Relaxed structures: Ge3Sn

One point defect at a time was put into Ge3Sn: Sn vacancy (site 2 of 2); Sn interstitial. The perfect cell has 32 atoms. Its lattice was held, and the atoms relaxed.

Ge3Sn (P3m1), relaxed in PBE (GPAW):
{"group": "P3m1", "cell": {"a": 4.205, "c": 14.044}, "sites": [["Ge", "1a", 0, 0, 0.1122], ["Ge", "1a", 0, 0, 0.4037], ["Ge", "1a", 0, 0, 0.5816], ["Ge", "1b", "1/3", "2/3", 0.6365], ["Ge", "1c", "2/3", "1/3", 0.1675], ["Ge", "1c", "2/3", "1/3", 0.3479], ["Sn", "1a", 0, 0, 0.9228], ["Sn", "1b", "1/3", "2/3", 0.8279]]}

A neutral Sn vacancy (site 2 of 2) in Ge3Sn (P3m1), 32-atom cell, relaxed in PBE (GPAW):
{"group": "P3m1", "cell": {"a": 8.41, "c": 14.044}, "sites": [["Ge", "1a", 0, 0, 0.3346], ["Ge", "1b", "1/3", "2/3", 0.4135], ["Ge", "1b", "1/3", "2/3", 0.594], ["Ge", "1b", "1/3", "2/3", 0.8877], ["Ge", "1c", "2/3", "1/3", 0.6545], ["Ge", "1c", "2/3", "1/3", 0.8397], ["Ge", "3d", 0.1649, 0.3299, 0.8325], ["Ge", "3d", 0.1662, 0.3324, 0.651], ["Ge", "3d", 0.3204, 0.1602, 0.4149], ["Ge", "3d", 0.3308, 0.1654, 0.8949], ["Ge", "3d", 0.3338, 0.1669, 0.5952], ["Ge", "3d", 0.5027, 0.0054, 0.3631], ["Sn", "1b", "1/3", "2/3", 0.0792], ["Sn", "3d", 0.2533, 0.1267, 0.0867], ["Sn", "3d", 0.5112, 0.0223, 0.17]]}

A neutral Sn interstitial in Ge3Sn (P3m1), 32-atom cell, relaxed in PBE (GPAW):
33
Lattice="8.4099 0 0 -4.2049 7.2832 0 0 0 14.0437" pbc="T T T"
Sn -1.965 4.089 0.975
Sn -0.649 6.647 0.95
Sn 8.32 0.086 1.209
Sn 2.482 3.448 1.252
Sn 4.774 1.902 2.351
Sn 1.777 6.083 2.401
Sn 0.003 2.675 2.469
Ge 2.129 0.58 2.937
Sn 4.677 5.061 3.064
Ge 4.315 2.455 5.059
Ge 2.164 6.087 5.117
Ge 0.04 2.435 5.166
Sn -1.912 6.113 5.184
Ge 0.021 0.031 5.95
Ge 2.178 3.641 5.862
Ge 4.445 0.125 6.046
Ge -2.031 3.559 6.022
Ge -0.004 0.016 8.445
Ge 2.178 3.628 8.373
Ge 4.268 0.004 8.513
Ge -2.051 3.612 8.505
Ge 2.126 1.211 9.187
Ge 0.08 4.827 9.188
Ge 4.248 4.862 9.199
Ge 6.345 1.2 9.334
Ge 2.144 1.222 11.708
Ge 0.065 4.812 11.71
Ge 4.227 4.807 11.721
Ge 6.377 1.14 11.846
Ge -2.062 3.594 12.423
Ge 0.007 7.246 12.474
Ge 2.154 3.61 12.599
Ge -4.101 7.225 12.558
